Relaxed structures: K4ZnP2

In K4ZnP2, a fraction x of the P atoms was replaced by As. Every composition used one cell of 7 atoms with 2 of these sites, and the atoms and the lattice relaxed.

K4ZnAs2 (R-3m), relaxed in PBE:
{"group": "R-3m", "cell": {"a": 5.789, "c": 27.136}, "sites": [["As", "6c", 0, 0, 0.0855], ["K", "6c", 0, 0, 0.2087], ["K", "6c", 0, 0, 0.3847], ["Zn", "3a", 0, 0, 0]]}
